LuZr2N3 (P-3m1)

This crystal was built from YZr2N3 (P-3m1) by replacing Y by Lu.

Method
The geometry is from PBEsol (420 eV cutoff) under symmetry constraints. Values from the machine-learned potential PET-OMat-S and r2SCAN follow a separate relaxation.

Computing times, on virtual CPUs of a shared AMD EPYC server
Method | k-points | One run
PBEsol | 13×13×5 | 23 s on 1 CPU
r2SCAN | 13×13×5 | 22 s on 1 CPU
HSE06 | 11×11×4 | 85 s on 16 CPUs
PET-OMat-S | n/a | under 1 s on 1 CPU
One run is the wall time to compute the 6-atom cell from scratch, at fixed geometry with those k-points, plus any analysis of its bands, orbitals and charges, which differs between methods.

The density of states is a broadened average over interpolated bands, and can be 20% or more from the value at the Fermi level itself.

Structure
The crystal is trigonal (P-3m1). Its primitive cell in extended XYZ format, in Å:
6
Lattice="3.247 0 0 -1.6235 2.812 0 0 0 7.9612" pbc="T T T"
N 0 0 3.981
N 0 1.875 6.583
N 1.624 0.937 1.378
Lu 0 0 0
Zr 0 1.875 2.688
Zr 1.624 0.937 5.273

Properties
Property | PBEsol | PET-OMat-S | r2SCAN
Formation energy (eV/atom) | −1.955 | −1.878 | −2.007
Volume per atom (Å³) | 12.12 | 12.48 | 12.39
Bulk modulus (GPa) | 241 | 215 | 237
Density of states at E_F (states/eV per atom) | 0.26 | n/a | 0.25
Shear modulus (GPa) | 165 | 145 | 164
Debye temperature from elasticity (K) | 610 | 574 | 609
Highest phonon at Γ (cm⁻¹) | 526 | 529 | 527

It has no band gap in PBEsol, and the states at the Fermi level are mainly Zr d and N p. It has none in HSE06 either.

Stability
At 0 K, PBEsol finds no imaginary vibration at the zone centre.